Crystal record: In3AlSe6 (R3)

In3AlSe6 was modelled from In3AlS6 (R3; itself made from In2S3 by substitution) by replacing S by Se.

Method
We optimised the atoms and lattice with plane-wave r2SCAN, keeping the symmetry. For comparison we relaxed it with the hybrid HSE06, PBEsol and the hybrid HSE12s+SOC.

Computing times, on virtual CPUs of a shared AMD EPYC server
Method | k-points | One run
r2SCAN | 6×6×6 | 2.2 min on 1 CPU
PBEsol | 6×6×6 | 87 s on 1 CPU
r2SCAN (second run) | 6×6×6 | 80 s on 1 CPU
HSE06 | 6×6×6 | 89 s on 8 CPUs
HSE12s+SOC | 6×6×6 | 6.9 min on 16 CPUs
One run is the wall time to compute the 10-atom cell from scratch, at fixed geometry with those k-points, plus any analysis of its bands, orbitals and charges, which differs between methods.

HSE12s is a refit of the screened hybrid HSE06, with more exact exchange of half the range. The density of states is a broadened average over interpolated bands, and can be 20% or more from the value at the Fermi level itself.

Structure
The crystal is trigonal (R3). Its primitive cell in POSCAR format:
In3AlSe6
1.0
3.4002 1.9631 6.0967
-3.4002 1.9631 6.0967
0 -3.9263 6.0967
Al Se In
1 6 3
Direct
0.8471 0.8471 0.8471
0.7512 0.4639 0.0441
0.0441 0.7512 0.4639
0.4639 0.0441 0.7512
0.2234 0.573 0.9522
0.573 0.9522 0.2234
0.9522 0.2234 0.573
0.6399 0.6399 0.6399
0.3561 0.3561 0.3561
0.1491 0.1491 0.1491

Properties
Property | r2SCAN | HSE06 | PBEsol | HSE12s+SOC
Band gap (eV) | 0.20 | 0.50 | 0.00 | 0.61
Formation energy (eV/atom) | −0.706 | −0.654 | −0.549 | n/a
Volume per atom (Å³) | 24.42 | 24.23 | 24.07 | 24.08
Density of states at E_F (states/eV per atom) | n/a | n/a | 0.12 | n/a
Highest phonon at Γ (cm⁻¹) | 253 | n/a | 264 | n/a

Stability
At 0 K, r2SCAN finds no imaginary vibration at the zone centre.